Relaxed structures: LiSr2RuO6

One point defect at a time was put into LiSr2RuO6: Ru-on-Li antisite; Ru vacancy; Li-on-Ru antisite. The perfect cell has 40 atoms. Its lattice was held, and the atoms relaxed.

A neutral Ru-on-Li antisite in LiSr2RuO6 (Fm-3m), 40-atom cell, relaxed in r2SCAN (VASP):
{"group": "Pm-3m", "cell": {"a": 7.793}, "sites": [["Li", "3c", 0, 0.5, 0.5], ["O", "6e", 0, 0, 0.2506], ["O", "6f", 0.2575, 0.5, 0.5], ["O", "12h", 0, 0.2414, 0.5], ["Ru", "1a", 0, 0, 0], ["Ru", "1b", 0.5, 0.5, 0.5], ["Ru", "3d", 0, 0, 0.5], ["Sr", "8g", 0.2575, 0.2575, 0.2575]]}

A neutral Ru-on-Li antisite in LiSr2RuO6 (Fm-3m), 40-atom cell, relaxed in PBEsol (Quantum ESPRESSO):
{"group": "Pm-3m", "cell": {"a": 7.742}, "sites": [["Li", "3c", 0, 0.5, 0.5], ["O", "6e", 0, 0, 0.2505], ["O", "6f", 0.2564, 0.5, 0.5], ["O", "12h", 0, 0.2426, 0.5], ["Ru", "1a", 0, 0, 0], ["Ru", "1b", 0.5, 0.5, 0.5], ["Ru", "3d", 0, 0, 0.5], ["Sr", "8g", 0.2583, 0.2583, 0.2583]]}

A neutral Ru vacancy in LiSr2RuO6 (Fm-3m), 40-atom cell, relaxed in r2SCAN (VASP):
{"group": "Pm-3m", "cell": {"a": 7.793}, "sites": [["Li", "1a", 0, 0, 0], ["Li", "3c", 0, 0.5, 0.5], ["O", "6e", 0, 0, 0.2645], ["O", "6f", 0.2487, 0.5, 0.5], ["O", "12h", 0, 0.2405, 0.5], ["Ru", "3d", 0, 0, 0.5], ["Sr", "8g", 0.2685, 0.2685, 0.2685]]}

A neutral Ru vacancy in LiSr2RuO6 (Fm-3m), 40-atom cell, relaxed in PBEsol (Quantum ESPRESSO):
{"group": "Pm-3m", "cell": {"a": 7.742}, "sites": [["Li", "1a", 0, 0, 0], ["Li", "3c", 0, 0.5, 0.5], ["O", "6e", 0, 0, 0.2632], ["O", "6f", 0.25, 0.5, 0.5], ["O", "12h", 0, 0.2419, 0.5], ["Ru", "3d", 0, 0, 0.5], ["Sr", "8g", 0.2689, 0.2689, 0.2689]]}

A neutral Li-on-Ru antisite in LiSr2RuO6 (Fm-3m), 40-atom cell, relaxed in r2SCAN (VASP):
{"group": "Pm-3m", "cell": {"a": 7.793}, "sites": [["Li", "1a", 0, 0, 0], ["Li", "1b", 0.5, 0.5, 0.5], ["Li", "3c", 0, 0.5, 0.5], ["O", "6e", 0, 0, 0.2637], ["O", "6f", 0.2465, 0.5, 0.5], ["O", "12h", 0, 0.2399, 0.5], ["Ru", "3d", 0, 0, 0.5], ["Sr", "8g", 0.2656, 0.2656, 0.2656]]}

A neutral Li-on-Ru antisite in LiSr2RuO6 (Fm-3m), 40-atom cell, relaxed in PBEsol (Quantum ESPRESSO):
{"group": "Pm-3m", "cell": {"a": 7.742}, "sites": [["Li", "1a", 0, 0, 0], ["Li", "1b", 0.5, 0.5, 0.5], ["Li", "3c", 0, 0.5, 0.5], ["O", "6e", 0, 0, 0.2624], ["O", "6f", 0.247, 0.5, 0.5], ["O", "12h", 0, 0.2413, 0.5], ["Ru", "3d", 0, 0, 0.5], ["Sr", "8g", 0.266, 0.266, 0.266]]}
